Relaxed structures from a DFT study of W on Nb's site in LiNbO3 (R3c)

They can include metastable forms and reference structures, such as a clean host or a free molecule. Learned potentials proposed many of the starting structures, and made any amorphous part.

A periodic cell (Li16Nb15O48W, charge +1), relaxed in r2SCAN:
80
Lattice="-5.1376 -8.8986 0 -10.2753 0 0 -5.1376 -2.9662 -9.2559" pbc="T T T"
Li -12.834 -7.394 -9.241
Li -7.728 -7.416 -9.241
Li -10.262 -2.982 -9.241
Nb -17.978 -10.388 -8.55
Nb -12.835 -10.377 -8.551
Nb -10.272 -5.93 -8.558
Nb -15.417 -5.926 -8.549
O -14.507 -10.572 -7.669
O -17.312 -8.851 -7.664
O -12.154 -8.85 -7.659
O -14.423 -7.281 -7.664
O -9.277 -7.289 -7.673
O -11.951 -6.126 -7.678
O -6.81 -6.105 -7.663
O -9.6 -4.389 -7.672
O -11.865 -2.848 -7.659
O -9.391 -10.619 -7.627
O -14.768 -4.361 -7.621
O -6.669 -2.827 -7.622
Li -7.717 -4.447 -6.952
Li -15.412 -8.901 -6.923
Li -10.257 -8.892 -6.949
Li -12.833 -4.48 -6.946
W -5.139 -2.965 -6.269
Nb -12.847 -7.417 -6.238
Nb -7.704 -7.413 -6.238
Nb -10.276 -2.96 -6.238
O -10.925 -10.412 -5.396
O -16.098 -10.322 -5.363
O -13.838 -8.779 -5.362
O -8.717 -8.775 -5.364
O -16.309 -7.593 -5.356
O -13.516 -5.86 -5.367
O -8.371 -5.857 -5.358
O -11.295 -4.318 -5.358
O -6.072 -4.256 -5.399
O -8.599 -3.156 -5.354
O -13.838 -3.128 -5.383
O -11.169 -7.618 -5.349
Li -7.707 -10.364 -4.612
Li -15.403 -5.938 -4.617
Li -10.275 -5.928 -4.642
Li -7.724 -1.489 -4.615
Nb -15.411 -8.896 -3.92
Nb -10.254 -8.864 -3.908
Nb -12.825 -4.48 -3.909
Nb -7.741 -4.447 -3.909
O -11.944 -9.094 -3.069
O -6.711 -5.802 -3.066
O -4.245 -4.634 -3.062
O -12.172 -2.911 -3.064
O -7.023 -2.912 -3.055
O -4.146 -1.36 -3.057
O -6.816 -9.083 -3.049
O -14.729 -7.357 -3.044
O -9.581 -7.353 -3.015
O -11.855 -5.824 -3.016
O -9.394 -4.625 -3.022
O -9.282 -1.364 -3.046
Li -12.855 -7.437 -2.306
Li -7.682 -7.419 -2.306
Li -5.136 -2.968 -2.321
Li -10.286 -2.946 -2.306
Nb -10.277 -5.931 -1.569
Nb -5.139 -5.925 -1.615
Nb -7.703 -1.483 -1.614
Nb -2.574 -1.484 -1.614
O -13.523 -8.837 -0.735
O -8.377 -8.843 -0.718
O -11.265 -7.303 -0.706
O -6.139 -7.29 -0.734
O -13.752 -6.122 -0.71
O -8.601 -6.1 -0.699
O -10.97 -4.394 -0.706
O -5.823 -4.389 -0.739
O -8.706 -2.831 -0.717
O -3.566 -2.848 -0.74
O -11.173 -1.666 -0.726
O -6.032 -1.661 -0.731
Li -15.409 -8.894 -0.029

A periodic cell (Li16Nb15O48W, charge -1, atomic moments summing to 1.9 μB), relaxed in r2SCAN:
80
Lattice="-5.1376 -8.8986 0 -10.2753 0 0 -5.1376 -2.9662 -9.2559" pbc="T T T"
Li -15.409 -11.847 -9.238
Nb -17.967 -10.399 -8.613
Nb -12.84 -10.359 -8.563
Nb -15.413 -5.972 -8.595
Nb -10.277 -5.928 -8.545
O -14.522 -10.576 -7.659
O -17.318 -8.832 -7.654
O -12.143 -8.846 -7.652
O -14.419 -7.307 -7.666
O -9.308 -7.3 -7.667
O -11.962 -6.11 -7.67
O -6.836 -6.09 -7.658
O -9.581 -4.404 -7.66
O -11.835 -2.871 -7.675
O -9.317 -10.601 -7.577
O -14.826 -4.401 -7.572
O -6.687 -2.811 -7.621
Li -15.425 -8.917 -6.945
Li -10.242 -8.913 -6.938
Li -12.865 -4.45 -6.94
Li -7.704 -4.44 -6.943
Nb -7.667 -7.413 -6.284
W -5.137 -2.953 -6.341
Nb -12.853 -7.421 -6.234
Nb -10.302 -2.952 -6.249
O -10.93 -10.373 -5.364
O -16.118 -10.314 -5.359
O -13.835 -8.793 -5.353
O -16.291 -7.583 -5.35
O -8.392 -5.871 -5.358
O -11.279 -4.337 -5.354
O -8.703 -8.739 -5.337
O -11.181 -7.596 -5.347
O -13.534 -5.887 -5.35
O -6.108 -4.245 -5.28
O -13.788 -3.173 -5.346
O -8.63 -3.138 -5.348
Li -7.725 -10.371 -4.643
Li -10.261 -5.934 -4.644
Li -5.13 -5.906 -4.609
Li -7.699 -1.51 -4.64
Nb -10.262 -8.932 -3.97
Nb -7.665 -4.47 -4.002
Nb -15.416 -8.894 -3.92
Nb -12.853 -4.423 -3.942
O -11.962 -9.07 -3.051
O -6.822 -9.074 -3.043
O -14.721 -7.368 -3.032
O -9.61 -7.388 -3.01
O -11.865 -5.801 -3.033
O -6.701 -5.84 -3.037
O -9.367 -4.632 -3.017
O -4.234 -4.645 -3.021
O -12.154 -2.9 -3.044
O -7.063 -2.911 -3.003
O -9.309 -1.361 -3.033
O -4.142 -1.382 -3.045
Li -12.838 -7.417 -2.321
Li -7.71 -7.424 -2.324
Li -10.255 -2.977 -2.333
Li -5.151 -2.987 -2.33
Nb -10.246 -5.919 -1.67
Nb -7.665 -1.479 -1.654
Nb -5.167 -5.926 -1.621
Nb -2.578 -1.485 -1.608
O -13.532 -8.828 -0.727
O -8.392 -8.847 -0.716
O -11.243 -7.262 -0.691
O -6.12 -7.312 -0.716
O -13.767 -6.115 -0.697
O -8.584 -6.1 -0.709
O -10.97 -4.385 -0.712
O -5.835 -4.385 -0.731
O -3.559 -2.856 -0.726
O -8.705 -2.777 -0.667
O -6.015 -1.654 -0.723
O -11.184 -1.644 -0.714
Li -15.4 -8.904 -0.037
Li -12.848 -4.47 -0.006
Li -7.705 -4.417 -0.004

A periodic cell (Li16Nb15O48W, charge -2, atomic moments summing to 0.9 μB), relaxed in r2SCAN:
80
Lattice="-5.1376 -8.8986 0 -10.2753 0 0 -5.1376 -2.9662 -9.2559" pbc="T T T"
Li -15.416 -11.838 -9.238
Li -17.976 -7.442 -9.25
Nb -17.97 -10.416 -8.641
Nb -12.831 -10.352 -8.569
Nb -15.402 -5.988 -8.623
Nb -10.278 -5.925 -8.548
O -14.522 -10.579 -7.656
O -14.408 -7.322 -7.669
O -9.314 -7.302 -7.672
O -11.961 -6.105 -7.665
O -6.84 -6.085 -7.654
O -9.577 -4.408 -7.654
O -11.833 -2.879 -7.675
O -9.328 -10.605 -7.58
O -17.337 -8.845 -7.627
O -12.132 -8.846 -7.645
O -6.682 -2.812 -7.614
O -14.841 -4.42 -7.546
Li -15.433 -8.918 -6.955
Li -10.229 -8.917 -6.923
Li -12.874 -4.445 -6.948
Li -7.701 -4.444 -6.937
W -5.128 -2.96 -6.358
Nb -7.646 -7.407 -6.314
Nb -10.305 -2.946 -6.258
Nb -12.859 -7.422 -6.237
O -10.933 -10.364 -5.361
O -16.124 -10.313 -5.352
O -16.273 -7.584 -5.352
O -8.402 -5.865 -5.357
O -11.279 -4.338 -5.353
O -13.787 -3.167 -5.356
O -8.631 -3.133 -5.353
O -13.829 -8.799 -5.348
O -8.704 -8.708 -5.311
O -11.186 -7.588 -5.35
O -13.54 -5.887 -5.348
O -6.111 -4.218 -5.261
Li -7.733 -10.359 -4.652
Li -10.259 -5.939 -4.634
Li -5.136 -5.898 -4.617
Li -7.69 -1.518 -4.629
Nb -10.258 -8.951 -4
Nb -7.673 -4.489 -4.025
Nb -15.418 -8.892 -3.921
Nb -12.844 -4.424 -3.947
O -11.966 -9.064 -3.045
O -6.821 -9.068 -3.035
O -14.715 -7.37 -3.027
O -9.63 -7.397 -2.982
O -11.872 -5.804 -3.038
O -6.695 -5.847 -3.046
O -9.377 -4.625 -3.014
O -4.232 -4.641 -3.025
O -12.149 -2.901 -3.045
O -7.082 -2.924 -2.98
O -9.315 -1.362 -3.037
O -4.132 -1.394 -3.048
Li -12.831 -7.422 -2.315
Li -7.721 -7.418 -2.33
Li -10.248 -2.98 -2.32
Li -5.16 -2.985 -2.336
Nb -10.228 -5.927 -1.691
Nb -7.645 -1.476 -1.682
Nb -5.169 -5.924 -1.63
Nb -2.584 -1.485 -1.61
O -8.395 -8.853 -0.708
O -13.543 -8.823 -0.726
O -6.121 -7.312 -0.717
O -11.248 -7.242 -0.663
O -13.769 -6.106 -0.699
O -8.568 -6.097 -0.714
O -10.977 -4.386 -0.712
O -5.838 -4.384 -0.728
O -3.552 -2.862 -0.722
O -5.997 -1.655 -0.724
O -11.187 -1.64 -0.72
O -8.704 -2.75 -0.643
Li -7.711 -4.409 -0.013
Li -10.26 -0.014 -0.035

A periodic cell (Li16Nb15O48W, atomic moments summing to 0.9 μB), relaxed in r2SCAN:
80
Lattice="-5.1376 -8.8986 0 -10.2753 0 0 -5.1376 -2.9662 -9.2559" pbc="T T T"
Li -15.403 -11.859 -9.247
Li -12.839 -7.376 -9.245
Li -7.714 -7.424 -9.237
Nb -17.968 -10.409 -8.593
Nb -15.413 -5.959 -8.584
Nb -12.833 -10.369 -8.543
Nb -10.271 -5.923 -8.55
O -14.512 -10.567 -7.669
O -12.148 -8.846 -7.654
O -14.416 -7.3 -7.669
O -9.297 -7.29 -7.669
O -11.955 -6.117 -7.677
O -6.833 -6.094 -7.658
O -9.593 -4.388 -7.661
O -11.861 -2.856 -7.659
O -9.388 -10.598 -7.616
O -17.333 -8.845 -7.642
O -14.817 -4.398 -7.568
O -6.678 -2.814 -7.617
Li -15.427 -8.904 -6.933
Li -10.252 -8.895 -6.929
Li -12.849 -4.483 -6.949
Li -7.695 -4.446 -6.933
Nb -7.675 -7.412 -6.275
W -5.095 -2.947 -6.309
Nb -12.854 -7.414 -6.235
Nb -10.288 -2.957 -6.233
O -10.936 -10.373 -5.358
O -16.109 -10.315 -5.363
O -13.837 -8.782 -5.356
O -16.293 -7.583 -5.354
O -11.18 -7.598 -5.352
O -13.527 -5.861 -5.364
O -8.383 -5.858 -5.353
O -11.296 -4.322 -5.356
O -13.819 -3.133 -5.374
O -8.71 -8.734 -5.336
O -6.123 -4.198 -5.331
O -8.622 -3.138 -5.346
Li -7.709 -10.346 -4.611
Li -10.257 -5.942 -4.639
Li -5.135 -5.904 -4.63
Li -7.696 -1.5 -4.623
Nb -10.27 -8.92 -3.96
Nb -7.7 -4.469 -3.962
Nb -15.408 -8.89 -3.918
Nb -12.83 -4.468 -3.909
O -6.705 -5.818 -3.056
O -4.25 -4.63 -3.057
O -12.167 -2.91 -3.056
O -4.141 -1.371 -3.052
O -11.963 -9.071 -3.047
O -6.818 -9.079 -3.048
O -14.724 -7.357 -3.035
O -9.617 -7.375 -3.005
O -11.869 -5.818 -3.019
O -9.388 -4.622 -3.023
O -7.062 -2.918 -3
O -9.299 -1.358 -3.036
Li -12.848 -7.431 -2.298
Li -7.703 -7.428 -2.329
Li -10.271 -2.957 -2.31
Li -5.149 -2.973 -2.326
Nb -10.236 -5.926 -1.629
Nb -5.147 -5.925 -1.608
Nb -7.676 -1.478 -1.644
Nb -2.579 -1.482 -1.611
O -13.534 -8.827 -0.723
O -8.382 -8.84 -0.716
O -11.268 -7.26 -0.685
O -6.13 -7.298 -0.723
O -13.758 -6.107 -0.712
O -8.584 -6.102 -0.706
O -10.966 -4.394 -0.703
O -5.83 -4.386 -0.735
O -3.564 -2.851 -0.733
O -8.709 -2.782 -0.671
O -11.182 -1.658 -0.725
O -6.019 -1.651 -0.726
Li -15.404 -8.904 -0.03

A periodic cell (Li16Nb15O48W, charge -2, atomic moments summing to 0.9 μB), relaxed in r2SCAN:
80
Lattice="-5.1376 -8.8986 0 -10.2753 0 0 -5.1376 -2.9662 -9.2559" pbc="T T T"
Nb -17.985 -10.449 -8.642
Nb -12.849 -10.429 -8.612
Nb -15.424 -5.999 -8.631
Nb -10.288 -5.981 -8.602
O -14.553 -10.574 -7.671
O -14.453 -7.337 -7.676
O -9.339 -7.335 -7.673
O -11.995 -6.121 -7.673
O -6.871 -6.122 -7.68
O -11.898 -2.89 -7.672
O -9.419 -10.629 -7.64
O -17.369 -8.883 -7.624
O -12.204 -8.888 -7.624
O -14.86 -4.444 -7.551
O -9.645 -4.436 -7.627
O -6.718 -2.851 -7.613
Li -15.451 -8.937 -6.963
Li -10.293 -8.94 -6.956
Li -12.87 -4.501 -6.972
Li -7.734 -4.5 -6.947
W -5.112 -2.973 -6.354
Nb -12.846 -7.438 -6.297
Nb -7.677 -7.437 -6.323
Nb -10.277 -2.968 -6.301
O -10.961 -10.374 -5.379
O -16.152 -10.331 -5.359
O -16.315 -7.59 -5.363
O -11.197 -7.598 -5.361
O -13.571 -5.888 -5.357
O -8.418 -5.871 -5.382
O -13.847 -3.151 -5.388
O -13.859 -8.767 -5.32
O -8.725 -8.732 -5.313
O -11.329 -4.301 -5.33
O -6.152 -4.195 -5.305
O -8.643 -3.137 -5.349
Li -10.263 -5.945 -4.687
Li -7.705 -1.505 -4.66
Li -7.729 -10.365 -4.637
Li -15.415 -5.941 -4.644
Nb -15.427 -8.952 -3.977
Nb -10.287 -8.965 -4.01
Nb -12.842 -4.527 -3.971
Nb -7.705 -4.515 -4.019
O -11.999 -9.096 -3.067
O -6.742 -5.854 -3.06
O -4.287 -4.638 -3.056
O -4.175 -1.408 -3.063
O -6.856 -9.087 -3.046
O -14.78 -7.401 -3.006
O -9.656 -7.419 -2.987
O -11.909 -5.862 -3.026
O -9.42 -4.648 -3.047
O -12.219 -2.955 -3.021
O -7.101 -2.962 -2.975
O -9.34 -1.401 -3.039
Li -7.726 -7.46 -2.357
Li -12.881 -7.489 -2.338
Li -10.301 -3.012 -2.347
Li -5.171 -3.004 -2.336
Nb -10.238 -5.951 -1.685
Nb -5.136 -5.939 -1.671
Nb -7.677 -1.506 -1.692
Nb -2.57 -1.504 -1.67
O -13.564 -8.833 -0.753
O -8.421 -8.863 -0.713
O -11.284 -7.259 -0.668
O -6.154 -7.277 -0.69
O -13.775 -6.104 -0.714
O -8.607 -6.114 -0.717
O -10.994 -4.406 -0.731
O -5.868 -4.404 -0.732
O -3.591 -2.832 -0.7
O -11.199 -1.657 -0.729
O -6.038 -1.659 -0.733
O -8.723 -2.777 -0.648
Li -15.405 -8.912 -0.083
Li -12.849 -4.462 -0.01
Li -7.713 -4.439 -0.014
Li -5.146 -0.011 -0.02

A periodic cell (Li38Nb37O114W, charge +1), relaxed in r2SCAN:
190
Lattice="7.7065 10.3818 4.6279 12.8441 -1.4831 -4.6279 -5.1376 11.8649 -4.6279" pbc="T T T"
O 8.355 8.984 -7.633
O 6.174 10.518 -7.635
O 8.591 11.637 -7.636
Li 5.129 8.903 -6.955
Li 10.281 8.876 -6.951
Li 7.722 13.355 -6.952
W 7.707 10.382 -6.28
Nb 10.28 5.929 -6.236
Nb 2.565 10.38 -6.235
Nb 10.276 14.836 -6.235
O 12.158 3.025 -5.358
O 9.283 4.574 -5.357
O 6.822 5.756 -5.357
O 11.951 5.758 -5.352
O 4.481 7.489 -5.365
O 9.596 7.492 -5.377
O 1.581 9.018 -5.354
O 11.825 9.034 -5.364
O 6.778 9.086 -5.403
O -0.89 10.206 -5.356
O 4.258 10.195 -5.371
O 9.291 10.228 -5.399
O 7.048 11.834 -5.403
O 1.889 11.92 -5.358
O 12.155 11.929 -5.359
O 4.142 13.46 -5.359
O 9.266 13.461 -5.375
O 6.814 14.623 -5.362
O 11.947 14.651 -5.356
O 9.59 16.369 -5.354
O 11.853 17.914 -5.357
Li 10.275 2.969 -4.617
Li 2.576 7.413 -4.619
Li 7.722 7.408 -4.617
Li 12.845 7.423 -4.619
Li 0.004 11.865 -4.617
Li 5.12 11.857 -4.618
Li 10.275 11.885 -4.615
Li 7.702 16.311 -4.619
Li 12.844 16.312 -4.617
Nb 10.276 0.008 -3.928
Nb 7.707 4.445 -3.918
Nb 12.839 4.449 -3.916
Nb 0.004 8.903 -3.917
Nb 5.102 8.901 -3.911
Nb 10.292 8.866 -3.911
Nb -2.56 13.343 -3.928
Nb 2.566 13.35 -3.918
Nb 12.848 13.35 -3.918
Nb 7.727 13.378 -3.911
Nb 10.279 17.792 -3.916
Nb 15.407 17.793 -3.928
O 6.137 7.547 -3.071
O 8.593 8.719 -3.07
O 5.827 10.443 -3.067
O 10.947 10.438 -3.071
O 8.702 11.979 -3.069
O 6.037 13.157 -3.072
O 8.611 -0.184 -3.042
O 5.818 1.538 -3.044
O 10.968 1.531 -3.039
O 3.56 3.086 -3.04
O 8.703 3.081 -3.043
O 13.837 3.087 -3.046
O 6.03 4.268 -3.043
O 11.166 4.263 -3.039
O 3.252 5.995 -3.046
O 8.393 5.987 -3.048
O 13.525 5.988 -3.04
O 0.995 7.539 -3.04
O 11.259 7.522 -3.034
O -1.675 8.718 -3.048
O 3.455 8.734 -3.035
O 13.733 8.714 -3.047
O 0.68 10.444 -3.039
O 16.098 10.437 -3.04
O -1.588 11.981 -3.039
O 3.56 11.985 -3.048
O 13.839 11.986 -3.042
O 0.887 13.168 -3.044
O 11.169 13.17 -3.049
O 16.309 13.165 -3.045
O -1.894 14.879 -3.041
O 3.252 14.889 -3.042
O 8.408 14.887 -3.034
O 13.532 14.893 -3.043
O 0.994 16.439 -3.044
O 6.137 16.433 -3.046
O 11.275 16.435 -3.038
O 16.404 16.447 -3.041
O 3.463 17.619 -3.041
O 8.603 17.614 -3.041
O 13.74 17.628 -3.04
O 10.961 19.337 -3.045
Li 7.705 1.479 -2.303
Li -0.001 5.933 -2.302
Li 5.139 5.938 -2.31
Li 10.272 5.92 -2.292
Li 15.415 5.929 -2.302
Li 2.562 10.392 -2.292
Li 7.708 10.381 -2.322
Li 12.84 10.378 -2.31
Li -0.001 14.835 -2.303
Li 5.144 14.827 -2.31
Li 10.289 14.832 -2.292
Li 15.419 14.83 -2.303
Li 7.709 19.281 -2.302
Nb -0.004 2.968 -1.609
Nb 5.137 2.968 -1.607
Nb 10.267 2.962 -1.605
Nb 2.559 7.406 -1.595
Nb 7.706 7.419 -1.612
Nb 12.858 7.411 -1.595
Nb 17.983 7.41 -1.609
Nb 0.002 11.875 -1.605
Nb 5.142 11.863 -1.612
Nb 10.273 11.862 -1.612
Nb 15.413 11.862 -1.607
Nb 2.571 16.315 -1.606
Nb 7.704 16.328 -1.595
Nb 12.852 16.308 -1.605
Nb 5.142 20.766 -1.609
O 1.883 0.059 -0.729
O 4.139 1.604 -0.72
O 1.663 2.78 -0.715
O 6.811 2.786 -0.729
O 4.453 4.505 -0.729
O 9.595 4.501 -0.725
O 1.573 6.047 -0.725
O 6.709 6.057 -0.74
O 11.853 6.052 -0.728
O 4.242 7.239 -0.731
O 9.379 7.235 -0.732
O 14.528 7.237 -0.724
O 17.312 8.949 -0.717
O 1.885 8.955 -0.728
O 7.022 8.959 -0.74
O 12.162 8.953 -0.733
O 4.145 10.506 -0.734
O 9.281 10.5 -0.74
O 14.423 10.501 -0.729
O 19.558 10.499 -0.728
O 1.669 11.688 -0.723
O 6.817 11.687 -0.738
O 11.95 11.68 -0.738
O 17.092 11.681 -0.719
O 4.462 13.408 -0.74
O 9.596 13.404 -0.734
O 14.733 13.405 -0.731
O 1.576 14.954 -0.731
O 6.717 14.953 -0.733
O 11.856 14.957 -0.724
O 4.245 16.139 -0.728
O 9.383 16.138 -0.726
O 1.89 17.86 -0.721
O 7.021 17.861 -0.726
O 4.145 19.416 -0.716
O 1.679 20.588 -0.726
Li 2.566 4.445 0.014
Li 7.705 4.453 0.01
Li 5.138 8.901 0.008
Li 10.275 8.898 0.008
Li 15.42 8.898 0.014
Li 2.574 13.349 0.01
Li 7.709 13.348 0.009
Li 12.844 13.344 0.01
Li 5.137 17.803 0.013
Nb 5.139 5.934 0.705
Nb 10.277 5.933 0.711
Nb 2.57 10.38 0.711
Nb 7.707 10.381 0.705
Nb 12.843 10.381 0.705
Nb 5.139 14.829 0.705
Nb 10.274 14.831 0.711
O 3.461 5.748 1.585
O 5.823 7.472 1.584
O 10.96 7.472 1.588
O 3.561 9.019 1.588
O 8.703 9.021 1.582
O 13.842 9.02 1.586
O 6.032 10.198 1.581
O 11.169 10.203 1.583
O 8.387 11.923 1.582
O 6.13 13.468 1.584
O 8.6 14.651 1.587
O 5.819 16.374 1.586
Li 7.71 7.419 2.323
Li 5.141 11.86 2.323
Li 10.271 11.864 2.323
Li 7.709 10.384 4.602

A periodic cell (Li38Nb37O114W, charge -1, atomic moments summing to 1.9 μB), relaxed in r2SCAN:
190
Lattice="7.7065 10.3818 4.6279 12.8441 -1.4831 -4.6279 -5.1376 11.8649 -4.6279" pbc="T T T"
O 8.307 8.931 -7.587
O 6.171 10.532 -7.645
O 8.657 11.672 -7.604
Li 5.149 8.905 -6.952
Li 10.265 8.903 -6.942
Li 7.723 13.347 -6.938
Nb 10.284 5.928 -6.253
W 7.713 10.412 -6.336
Nb 10.29 14.826 -6.254
Nb 2.57 10.389 -6.249
O 12.164 3.024 -5.378
O 9.284 4.563 -5.376
O 6.816 5.76 -5.371
O 11.955 5.758 -5.375
O 4.457 7.465 -5.368
O 9.596 7.456 -5.364
O 1.57 9.015 -5.379
O 11.851 9.022 -5.374
O -0.888 10.208 -5.375
O 4.222 10.211 -5.355
O 9.333 10.161 -5.37
O 1.879 11.932 -5.371
O 7.037 11.883 -5.351
O 12.157 11.919 -5.376
O 4.153 13.468 -5.373
O 9.293 13.475 -5.37
O 6.816 14.644 -5.376
O 11.965 14.657 -5.369
O 9.597 16.374 -5.379
O 11.857 17.919 -5.375
O 6.709 9.089 -5.288
Li 10.261 11.853 -4.655
Li 10.286 2.973 -4.629
Li 2.581 7.429 -4.643
Li 7.715 7.442 -4.631
Li 12.844 7.422 -4.629
Li 5.146 11.849 -4.634
Li 0.004 11.864 -4.625
Li 7.711 16.304 -4.631
Li 12.836 16.313 -4.626
Nb 12.873 4.456 -3.95
Nb 5.212 8.889 -3.981
Nb 10.265 8.917 -3.951
Nb 7.694 13.316 -3.96
Nb 10.277 0.008 -3.944
Nb 7.717 4.455 -3.937
Nb 0.006 8.887 -3.942
Nb 2.574 13.347 -3.936
Nb 12.843 13.341 -3.937
Nb -2.551 13.359 -3.944
Nb 10.268 17.797 -3.94
Nb 15.41 17.778 -3.942
O 8.596 -0.186 -3.051
O 5.831 1.541 -3.062
O 10.97 1.535 -3.051
O 3.568 3.084 -3.06
O 8.704 3.083 -3.063
O 13.845 3.085 -3.064
O 6.035 4.274 -3.066
O 11.185 4.266 -3.065
O 8.404 5.981 -3.052
O 13.534 5.995 -3.058
O 0.99 7.531 -3.061
O 11.269 7.539 -3.063
O -1.679 8.722 -3.062
O 13.738 8.726 -3.057
O 0.69 10.434 -3.061
O 10.965 10.447 -3.068
O 16.1 10.443 -3.053
O -1.567 11.978 -3.061
O 8.706 11.975 -3.063
O 13.835 11.982 -3.055
O 0.894 13.177 -3.062
O 6.02 13.168 -3.052
O 11.168 13.171 -3.061
O 16.307 13.167 -3.053
O -1.865 14.914 -3.06
O 3.254 14.892 -3.058
O 8.375 14.877 -3.056
O 13.532 14.88 -3.058
O 0.995 16.43 -3.053
O 6.125 16.431 -3.058
O 11.261 16.432 -3.063
O 16.411 16.426 -3.063
O 8.595 17.62 -3.062
O 13.716 17.619 -3.058
O 10.961 19.336 -3.059
O 3.264 5.974 -3.049
O 6.144 7.507 -3.034
O 3.467 8.7 -3.05
O 8.612 8.71 -3.03
O 5.795 10.444 -3.02
O 3.547 11.992 -3.045
O 3.464 17.621 -3.044
Li 7.713 1.481 -2.317
Li 0.015 5.931 -2.318
Li 5.148 5.928 -2.317
Li 10.288 5.936 -2.322
Li 15.414 5.938 -2.317
Li 2.589 10.364 -2.345
Li 7.701 10.375 -2.337
Li 12.843 10.38 -2.319
Li 0.005 14.832 -2.316
Li 5.138 14.824 -2.314
Li 10.267 14.829 -2.325
Li 15.418 14.825 -2.315
Li 7.706 19.276 -2.315
Nb 0.002 2.973 -1.629
Nb 5.15 2.971 -1.624
Nb 10.281 2.971 -1.628
Nb 7.699 7.417 -1.623
Nb 12.831 7.42 -1.63
Nb 17.985 7.411 -1.623
Nb 2.605 7.457 -1.648
Nb 0.001 11.862 -1.632
Nb 5.153 11.863 -1.627
Nb 10.273 11.864 -1.627
Nb 15.414 11.866 -1.621
Nb 2.569 16.31 -1.621
Nb 7.711 16.297 -1.633
Nb 12.85 16.316 -1.632
Nb 5.147 20.771 -1.623
O 1.581 6.073 -0.759
O 11.954 11.689 -0.75
O 11.85 14.947 -0.752
O 1.883 0.059 -0.733
O 4.168 1.603 -0.747
O 1.674 2.782 -0.73
O 6.826 2.798 -0.75
O 4.461 4.508 -0.743
O 9.594 4.505 -0.743
O 6.722 6.043 -0.729
O 11.854 6.052 -0.74
O 4.255 7.241 -0.728
O 9.382 7.227 -0.734
O 14.515 7.24 -0.748
O 1.887 8.964 -0.736
O 7.023 8.957 -0.738
O 12.154 8.96 -0.745
O 17.31 8.955 -0.732
O 4.145 10.519 -0.724
O 9.289 10.498 -0.743
O 14.421 10.5 -0.746
O 19.569 10.5 -0.739
O 1.674 11.691 -0.741
O 6.824 11.694 -0.736
O 17.091 11.691 -0.735
O 4.454 13.414 -0.742
O 9.593 13.401 -0.75
O 14.729 13.408 -0.747
O 1.58 14.943 -0.743
O 6.716 14.948 -0.738
O 4.244 16.14 -0.738
O 9.385 16.138 -0.743
O 1.872 17.845 -0.735
O 7.024 17.848 -0.748
O 4.142 19.427 -0.714
O 1.681 20.593 -0.736
Li 2.573 4.466 -0.013
Li 7.712 4.451 0.003
Li 5.142 8.912 -0.012
Li 10.273 8.893 -0.005
Li 15.413 8.897 0
Li 2.576 13.346 -0.005
Li 7.715 13.351 -0.002
Li 12.847 13.351 -0.006
Li 5.145 17.797 -0.003
Nb 5.146 5.934 0.693
Nb 10.274 5.935 0.691
Nb 2.571 10.386 0.689
Nb 7.713 10.383 0.691
Nb 12.843 10.385 0.689
Nb 5.138 14.822 0.686
Nb 10.289 14.834 0.688
O 3.471 5.767 1.571
O 5.833 7.476 1.576
O 10.956 7.472 1.577
O 3.565 9.026 1.576
O 8.7 9.019 1.573
O 13.825 9.019 1.565
O 6.038 10.208 1.573
O 11.165 10.213 1.573
O 8.401 11.919 1.573
O 6.132 13.461 1.573
O 8.607 14.645 1.565
O 5.827 16.364 1.569
Li 7.711 7.419 2.315
Li 5.141 11.864 2.311
Li 10.283 11.87 2.314
Li 7.713 10.383 4.589
